Relaxed structures: In2GaSe2S2

Hydrostatic pressure was applied to In2GaSe2S2. The atoms and the lattice relaxed at each pressure.

In2GaSe2S2 (P3m1), unstable to distortion according to a learned potential, relaxed in PBE+D3(BJ) (Quantum ESPRESSO):
{"group": "P3m1", "cell": {"a": 3.991, "c": 12.931}, "sites": [["Ga", "1b", "1/3", "2/3", 0.3015], ["In", "1a", 0, 0, 0.6873], ["In", "1c", "2/3", "1/3", 0.0121], ["S", "1b", "1/3", "2/3", 0.1255], ["S", "1b", "1/3", "2/3", 0.6052], ["Se", "1a", 0, 0, 0.3787], ["Se", "1a", 0, 0, 0.8897]]}

In2GaSe2S2 (P3m1), unstable to distortion according to a learned potential, relaxed in LDA (CP2K):
{"group": "P3m1", "cell": {"a": 3.946, "c": 12.776}, "sites": [["Ga", "1b", "1/3", "2/3", 0.3016], ["In", "1a", 0, 0, 0.6873], ["In", "1c", "2/3", "1/3", 0.0121], ["S", "1b", "1/3", "2/3", 0.1245], ["S", "1b", "1/3", "2/3", 0.6044], ["Se", "1a", 0, 0, 0.3792], ["Se", "1a", 0, 0, 0.8909]]}

In2GaSe2S2 (P3m1), at 2 GPa, relaxed in r2SCAN+D3(BJ) (VASP):
{"group": "P3m1", "cell": {"a": 3.927, "c": 12.775}, "sites": [["Ga", "1b", "1/3", "2/3", 0.3028], ["In", "1a", 0, 0, 0.6867], ["In", "1c", "2/3", "1/3", 0.0121], ["S", "1b", "1/3", "2/3", 0.1272], ["S", "1b", "1/3", "2/3", 0.6032], ["Se", "1a", 0, 0, 0.3799], ["Se", "1a", 0, 0, 0.8881]]}

In2GaSe2S2 (P3m1), at 2 GPa, relaxed in PBE+D3(BJ) (Quantum ESPRESSO):
{"group": "P3m1", "cell": {"a": 3.929, "c": 12.736}, "sites": [["Ga", "1b", "1/3", "2/3", 0.3052], ["In", "1a", 0, 0, 0.6839], ["In", "1c", "2/3", "1/3", 0.0125], ["S", "1b", "1/3", "2/3", 0.1276], ["S", "1b", "1/3", "2/3", 0.5979], ["Se", "1a", 0, 0, 0.3849], ["Se", "1a", 0, 0, 0.8879]]}

In2GaSe2S2 (P3m1), at 2 GPa, relaxed in LDA (CP2K):
{"group": "P3m1", "cell": {"a": 3.89, "c": 12.588}, "sites": [["Ga", "1b", "1/3", "2/3", 0.3054], ["In", "1a", 0, 0, 0.6839], ["In", "1c", "2/3", "1/3", 0.0125], ["S", "1b", "1/3", "2/3", 0.1266], ["S", "1b", "1/3", "2/3", 0.5972], ["Se", "1a", 0, 0, 0.3853], ["Se", "1a", 0, 0, 0.8892]]}

In2GaSe2S2 (P3m1), at 4 GPa, relaxed in r2SCAN+D3(BJ) (VASP):
{"group": "P3m1", "cell": {"a": 3.877, "c": 12.642}, "sites": [["Ga", "1b", "1/3", "2/3", 0.3052], ["In", "1a", 0, 0, 0.6846], ["In", "1c", "2/3", "1/3", 0.0124], ["S", "1b", "1/3", "2/3", 0.1287], ["S", "1b", "1/3", "2/3", 0.5983], ["Se", "1a", 0, 0, 0.384], ["Se", "1a", 0, 0, 0.8868]]}

In2GaSe2S2 (P3m1), at 4 GPa, relaxed in PBE+D3(BJ) (Quantum ESPRESSO):
{"group": "P3m1", "cell": {"a": 3.872, "c": 12.629}, "sites": [["Ga", "1b", "1/3", "2/3", 0.3069], ["In", "1a", 0, 0, 0.6826], ["In", "1c", "2/3", "1/3", 0.0128], ["S", "1b", "1/3", "2/3", 0.1288], ["S", "1b", "1/3", "2/3", 0.5935], ["Se", "1a", 0, 0, 0.3885], ["Se", "1a", 0, 0, 0.8869]]}

In2GaSe2S2 (P3m1), at 4 GPa, relaxed in LDA (CP2K):
{"group": "P3m1", "cell": {"a": 3.839, "c": 12.493}, "sites": [["Ga", "1b", "1/3", "2/3", 0.3069], ["In", "1a", 0, 0, 0.6827], ["In", "1c", "2/3", "1/3", 0.0127], ["S", "1b", "1/3", "2/3", 0.1277], ["S", "1b", "1/3", "2/3", 0.593], ["Se", "1a", 0, 0, 0.3887], ["Se", "1a", 0, 0, 0.8883]]}

In2GaSe2S2 (P3m1), at 8 GPa, relaxed in r2SCAN+D3(BJ) (VASP):
{"group": "P3m1", "cell": {"a": 3.788, "c": 12.487}, "sites": [["Ga", "1b", "1/3", "2/3", 0.3073], ["In", "1a", 0, 0, 0.6833], ["In", "1c", "2/3", "1/3", 0.0127], ["S", "1b", "1/3", "2/3", 0.1303], ["S", "1b", "1/3", "2/3", 0.5923], ["Se", "1a", 0, 0, 0.3889], ["Se", "1a", 0, 0, 0.8852]]}

In2GaSe2S2 (P3m1), at 8 GPa, relaxed in PBE+D3(BJ) (Quantum ESPRESSO):
{"group": "P3m1", "cell": {"a": 3.771, "c": 12.523}, "sites": [["Ga", "1b", "1/3", "2/3", 0.3083], ["In", "1a", 0, 0, 0.682], ["In", "1c", "2/3", "1/3", 0.0131], ["S", "1b", "1/3", "2/3", 0.1304], ["S", "1b", "1/3", "2/3", 0.5874], ["Se", "1a", 0, 0, 0.3932], ["Se", "1a", 0, 0, 0.8856]]}

In2GaSe2S2 (P3m1), at 8 GPa, relaxed in LDA (CP2K):
{"group": "P3m1", "cell": {"a": 3.748, "c": 12.392}, "sites": [["Ga", "1b", "1/3", "2/3", 0.3082], ["In", "1a", 0, 0, 0.6821], ["In", "1c", "2/3", "1/3", 0.013], ["S", "1b", "1/3", "2/3", 0.1292], ["S", "1b", "1/3", "2/3", 0.5874], ["Se", "1a", 0, 0, 0.3932], ["Se", "1a", 0, 0, 0.8869]]}
